Relaxed structures: CaY3Pt8

In CaY3Pt8, one Pt atom in 24 (site 2 of 4) was replaced by Ni, Cu or Ir. All runs used one cell of 36 atoms, in which the atoms and the lattice relaxed.

CaY3Pt8 (P3m1), relaxed in r2SCAN:
{"group": "P3m1", "cell": {"a": 5.422, "c": 8.826}, "sites": [["Ca", "1a", 0, 0, 0.9996], ["Pt", "1b", "1/3", "2/3", 0.439], ["Pt", "1b", "1/3", "2/3", 0.939], ["Pt", "3d", 0.1644, 0.3289, 0.687], ["Pt", "3d", 0.5023, 0.0045, 0.1903], ["Y", "1a", 0, 0, 0.3661], ["Y", "1c", "2/3", "1/3", 0.5069], ["Y", "1c", "2/3", "1/3", 0.8795]]}

CaY3Pt8 (P3m1), relaxed in PBEsol:
{"group": "P3m1", "cell": {"a": 5.384, "c": 8.767}, "sites": [["Ca", "1a", 0, 0, 0.9999], ["Pt", "1b", "1/3", "2/3", 0.061], ["Pt", "1b", "1/3", "2/3", 0.5611], ["Pt", "3d", 0.1645, 0.3289, 0.3129], ["Pt", "3d", 0.5023, 0.0045, 0.8097], ["Y", "1a", 0, 0, 0.634], ["Y", "1c", "2/3", "1/3", 0.1213], ["Y", "1c", "2/3", "1/3", 0.493]]}

CaY3Pt8 (P3m1), relaxed in r2SCAN+rVV10:
{"group": "P3m1", "cell": {"a": 5.401, "c": 8.791}, "sites": [["Ca", "1a", 0, 0, 0.9998], ["Pt", "1c", "2/3", "1/3", 0.439], ["Pt", "1c", "2/3", "1/3", 0.939], ["Pt", "3d", 0.0045, 0.5023, 0.1902], ["Pt", "3d", 0.3289, 0.1644, 0.6871], ["Y", "1a", 0, 0, 0.3661], ["Y", "1b", "1/3", "2/3", 0.5069], ["Y", "1b", "1/3", "2/3", 0.8793]]}

CaY3Pt8 (P3m1), relaxed in HSE06:
{"group": "P3m1", "cell": {"a": 5.421, "c": 8.812}, "sites": [["Ca", "1a", 0, 0, 0.0006], ["Pt", "1b", "1/3", "2/3", 0.061], ["Pt", "1b", "1/3", "2/3", 0.561], ["Pt", "3d", 0.1645, 0.3289, 0.3132], ["Pt", "3d", 0.5023, 0.0047, 0.8092], ["Y", "1a", 0, 0, 0.6346], ["Y", "1c", "2/3", "1/3", 0.1207], ["Y", "1c", "2/3", "1/3", 0.4928]]}

Ni substituting for Pt (site 2 of 4) in CaY3Pt8 (P3m1), 1 in 24, relaxed in r2SCAN:
{"group": "P31m", "cell": {"a": 9.391, "c": 8.756}, "sites": [["Ca", "3c", 0, 0.3341, 0.9992], ["Ni", "1a", 0, 0, 0.9395], ["Pt", "1a", 0, 0, 0.4398], ["Pt", "2b", "1/3", "2/3", 0.4387], ["Pt", "2b", "1/3", "2/3", 0.9386], ["Pt", "3c", 0, 0.1663, 0.6986], ["Pt", "3c", 0, 0.8337, 0.1802], ["Pt", "6d", 0.1644, 0.668, 0.1909], ["Pt", "6d", 0.1647, 0.4959, 0.6859], ["Y", "3c", 0, 0.3326, 0.3664], ["Y", "3c", 0, 0.6669, 0.5061], ["Y", "3c", 0, 0.667, 0.88]]}

Ni substituting for Pt (site 2 of 4) in CaY3Pt8 (P3m1), 1 in 24, relaxed in PBEsol:
{"group": "P31m", "cell": {"a": 9.325, "c": 8.699}, "sites": [["Ca", "3c", 0, 0.3338, 0.9998], ["Ni", "1a", 0, 0, 0.9394], ["Pt", "1a", 0, 0, 0.4397], ["Pt", "2b", "1/3", "2/3", 0.4387], ["Pt", "2b", "1/3", "2/3", 0.9387], ["Pt", "3c", 0, 0.1666, 0.6976], ["Pt", "3c", 0, 0.8334, 0.1811], ["Pt", "6d", 0.1643, 0.6678, 0.1907], ["Pt", "6d", 0.1646, 0.4961, 0.6862], ["Y", "3c", 0, 0.3326, 0.3664], ["Y", "3c", 0, 0.6667, 0.8791], ["Y", "3c", 0, 0.667, 0.5062]]}

Ni substituting for Pt (site 2 of 4) in CaY3Pt8 (P3m1), 1 in 24, relaxed in r2SCAN+rVV10:
{"group": "P31m", "cell": {"a": 9.355, "c": 8.721}, "sites": [["Ca", "3c", 0, 0.3341, 0.9995], ["Ni", "1a", 0, 0, 0.9395], ["Pt", "1a", 0, 0, 0.4398], ["Pt", "2b", "1/3", "2/3", 0.4387], ["Pt", "2b", "1/3", "2/3", 0.9387], ["Pt", "3c", 0, 0.1664, 0.6986], ["Pt", "3c", 0, 0.8336, 0.1802], ["Pt", "6d", 0.1644, 0.668, 0.1908], ["Pt", "6d", 0.1646, 0.4959, 0.686], ["Y", "3c", 0, 0.3326, 0.3665], ["Y", "3c", 0, 0.6668, 0.8797], ["Y", "3c", 0, 0.6671, 0.5061]]}

Ni substituting for Pt (site 2 of 4) in CaY3Pt8 (P3m1), 1 in 24, relaxed in HSE06:
{"group": "P31m", "cell": {"a": 9.39, "c": 8.743}, "sites": [["Ca", "3c", 0, 0.3335, 0.0009], ["Ni", "1a", 0, 0, 0.0602], ["Pt", "1a", 0, 0, 0.5598], ["Pt", "2b", "1/3", "2/3", 0.0615], ["Pt", "2b", "1/3", "2/3", 0.5615], ["Pt", "3c", 0, 0.1665, 0.303], ["Pt", "3c", 0, 0.8333, 0.817], ["Pt", "6d", 0.1643, 0.668, 0.8091], ["Pt", "6d", 0.1647, 0.496, 0.3142], ["Y", "3c", 0, 0.333, 0.6342], ["Y", "3c", 0, 0.6665, 0.4937], ["Y", "3c", 0, 0.6669, 0.1204]]}

Cu substituting for Pt (site 2 of 4) in CaY3Pt8 (P3m1), 1 in 24, relaxed in r2SCAN:
{"group": "P31m", "cell": {"a": 9.406, "c": 8.748}, "sites": [["Ca", "3c", 0, 0.3338, 0], ["Cu", "1a", 0, 0, 0.94], ["Pt", "1a", 0, 0, 0.4405], ["Pt", "2b", "1/3", "2/3", 0.4386], ["Pt", "2b", "1/3", "2/3", 0.9387], ["Pt", "3c", 0, 0.1671, 0.698], ["Pt", "3c", 0, 0.8329, 0.182], ["Pt", "6d", 0.1643, 0.6677, 0.1906], ["Pt", "6d", 0.1648, 0.4961, 0.6859], ["Y", "3c", 0, 0.3333, 0.3673], ["Y", "3c", 0, 0.6633, 0.8788], ["Y", "3c", 0, 0.6667, 0.5047]]}

Cu substituting for Pt (site 2 of 4) in CaY3Pt8 (P3m1), 1 in 24, relaxed in PBEsol:
{"group": "P31m", "cell": {"a": 9.34, "c": 8.691}, "sites": [["Ca", "3c", 0, 0.6663, 0.9993], ["Cu", "1a", 0, 0, 0.0599], ["Pt", "1a", 0, 0, 0.5596], ["Pt", "2b", "1/3", "2/3", 0.0613], ["Pt", "2b", "1/3", "2/3", 0.5614], ["Pt", "3c", 0, 0.1674, 0.8169], ["Pt", "3c", 0, 0.8327, 0.3029], ["Pt", "6d", 0.1643, 0.4967, 0.8097], ["Pt", "6d", 0.1647, 0.6684, 0.3138], ["Y", "3c", 0, 0.3332, 0.4952], ["Y", "3c", 0, 0.3367, 0.1222], ["Y", "3c", 0, 0.6668, 0.6326]]}

Cu substituting for Pt (site 2 of 4) in CaY3Pt8 (P3m1), 1 in 24, relaxed in r2SCAN+rVV10:
{"group": "P31m", "cell": {"a": 9.37, "c": 8.713}, "sites": [["Ca", "3c", 0, 0.6661, 0.9997], ["Cu", "1a", 0, 0, 0.06], ["Pt", "1a", 0, 0, 0.5596], ["Pt", "2b", "1/3", "2/3", 0.0613], ["Pt", "2b", "1/3", "2/3", 0.5614], ["Pt", "3c", 0, 0.1671, 0.8181], ["Pt", "3c", 0, 0.8328, 0.3019], ["Pt", "6d", 0.1643, 0.4967, 0.8096], ["Pt", "6d", 0.1647, 0.6686, 0.314], ["Y", "3c", 0, 0.3331, 0.4953], ["Y", "3c", 0, 0.3366, 0.1215], ["Y", "3c", 0, 0.6668, 0.6326]]}

Cu substituting for Pt (site 2 of 4) in CaY3Pt8 (P3m1), 1 in 24, relaxed in HSE06:
{"group": "P31m", "cell": {"a": 9.409, "c": 8.733}, "sites": [["Ca", "3c", 0, 0.3333, 0], ["Cu", "1a", 0, 0, 0.9413], ["Pt", "1a", 0, 0, 0.4417], ["Pt", "2b", "1/3", "2/3", 0.4382], ["Pt", "2b", "1/3", "2/3", 0.9384], ["Pt", "3c", 0, 0.1675, 0.6976], ["Pt", "3c", 0, 0.8324, 0.1853], ["Pt", "6d", 0.1643, 0.6677, 0.1902], ["Pt", "6d", 0.1648, 0.4961, 0.6854], ["Y", "3c", 0, 0.3341, 0.3666], ["Y", "3c", 0, 0.662, 0.8781], ["Y", "3c", 0, 0.6669, 0.5046]]}

Ir substituting for Pt (site 2 of 4) in CaY3Pt8 (P3m1), 1 in 24, relaxed in r2SCAN:
{"group": "P31m", "cell": {"a": 9.374, "c": 8.838}, "sites": [["Ca", "3c", 0, 0.3346, 0.9985], ["Ir", "1a", 0, 0, 0.9383], ["Pt", "1a", 0, 0, 0.4383], ["Pt", "2b", "1/3", "2/3", 0.4391], ["Pt", "2b", "1/3", "2/3", 0.9389], ["Pt", "3c", 0, 0.1675, 0.6903], ["Pt", "3c", 0, 0.8327, 0.186], ["Pt", "6d", 0.1646, 0.4971, 0.6866], ["Pt", "6d", 0.1647, 0.6677, 0.191], ["Y", "3c", 0, 0.3328, 0.3645], ["Y", "3c", 0, 0.6671, 0.5086], ["Y", "3c", 0, 0.6691, 0.8813]]}

Ir substituting for Pt (site 2 of 4) in CaY3Pt8 (P3m1), 1 in 24, relaxed in PBEsol:
{"group": "P31m", "cell": {"a": 9.311, "c": 8.776}, "sites": [["Ca", "3c", 0, 0.3343, 0.9991], ["Ir", "1a", 0, 0, 0.9383], ["Pt", "1a", 0, 0, 0.4383], ["Pt", "2b", "1/3", "2/3", 0.4391], ["Pt", "2b", "1/3", "2/3", 0.9389], ["Pt", "3c", 0, 0.1675, 0.6902], ["Pt", "3c", 0, 0.8325, 0.1861], ["Pt", "6d", 0.1646, 0.4971, 0.6868], ["Pt", "6d", 0.1646, 0.6676, 0.191], ["Y", "3c", 0, 0.3329, 0.3647], ["Y", "3c", 0, 0.667, 0.5085], ["Y", "3c", 0, 0.6685, 0.8804]]}

Ir substituting for Pt (site 2 of 4) in CaY3Pt8 (P3m1), 1 in 24, relaxed in r2SCAN+rVV10:
{"group": "P31m", "cell": {"a": 9.339, "c": 8.802}, "sites": [["Ca", "3c", 0, 0.6655, 0.0012], ["Ir", "1a", 0, 0, 0.0617], ["Pt", "1a", 0, 0, 0.5617], ["Pt", "2b", "1/3", "2/3", 0.0611], ["Pt", "2b", "1/3", "2/3", 0.5609], ["Pt", "3c", 0, 0.1674, 0.8139], ["Pt", "3c", 0, 0.8325, 0.3098], ["Pt", "6d", 0.1646, 0.6675, 0.3132], ["Pt", "6d", 0.1647, 0.497, 0.8091], ["Y", "3c", 0, 0.3312, 0.1191], ["Y", "3c", 0, 0.3329, 0.4916], ["Y", "3c", 0, 0.6671, 0.6353]]}

Ir substituting for Pt (site 2 of 4) in CaY3Pt8 (P3m1), 1 in 24, relaxed in HSE06:
{"group": "P31m", "cell": {"a": 9.369, "c": 8.827}, "sites": [["Ca", "3c", 0, 0.3347, 0.9982], ["Ir", "1a", 0, 0, 0.9384], ["Pt", "1a", 0, 0, 0.4384], ["Pt", "2b", "1/3", "2/3", 0.439], ["Pt", "2b", "1/3", "2/3", 0.9388], ["Pt", "3c", 0, 0.1672, 0.6904], ["Pt", "3c", 0, 0.8329, 0.1866], ["Pt", "6d", 0.1647, 0.6679, 0.1914], ["Pt", "6d", 0.1648, 0.4969, 0.6862], ["Y", "3c", 0, 0.3329, 0.3637], ["Y", "3c", 0, 0.6673, 0.5092], ["Y", "3c", 0, 0.6699, 0.8813]]}
